MgCa2Zn2O5 (R3m)

MgCa2Zn2O5 was modelled from MgCd2Zn2O5 (R3m; itself made from ZnO by substitution) by replacing Cd by Ca.

How was it computed?
PBE: plane-wave DFT (VASP), gave the structure
MACE-MPA-0: machine-learned potential, relaxed for itself

Computing times, on virtual CPUs of a shared server
Method | k-points | One run
PBE (VASP) | 10×10×10 | 2.3 min on 8 CPUs
MACE-MPA-0 | n/a | under 1 s on 1 CPU
One run is the wall time to compute the 10-atom cell from scratch, at fixed geometry with those k-points, plus any analysis of its bands, orbitals and charges, which differs between methods.

Where are the atoms?
The crystal is trigonal (R3m). Its primitive cell in JSON:
{"lattice_angstrom": [[-1.7197, -2.9787, 0.0], [3.4395, 0.0, 0.0], [-1.7198, 0.9929, 14.1621]], "species": ["O", "O", "O", "O", "O", "Mg", "Zn", "Zn", "Ca", "Ca"], "fractional": [[0.353, 0.706, 0.059], [0.7479, 0.4959, 0.2438], [0.1558, 0.3117, 0.4675], [0.5496, 0.0993, 0.6489], [0.9446, 0.8892, 0.8338], [0.3995, 0.799, 0.1985], [0.2024, 0.4048, 0.6071], [0.5965, 0.1929, 0.7894], [0.9985, 0.9971, 0.9956], [0.8021, 0.6042, 0.4063]]}

What is known of its stability?
At 0 K, MACE-MPA-0 finds no imaginary vibration in a supercell of 40 atoms.

What does the calculation predict?
Band gap (eV): PBE gives 1.47
Formation energy (eV/atom): PBE gives −2.137, MACE-MPA-0 gives −2.262
Volume per atom (Å³): PBE gives 14.51, MACE-MPA-0 gives 14.68
Bulk modulus (GPa): MACE-MPA-0 gives 90
Harmonic-mean electron mass (m_e): PBE gives 0.305
Harmonic-mean hole mass (m_e): PBE gives 0.98

In PBE the gap is direct; the valence edge is mainly O p; the conduction edge is mainly Zn s and O s.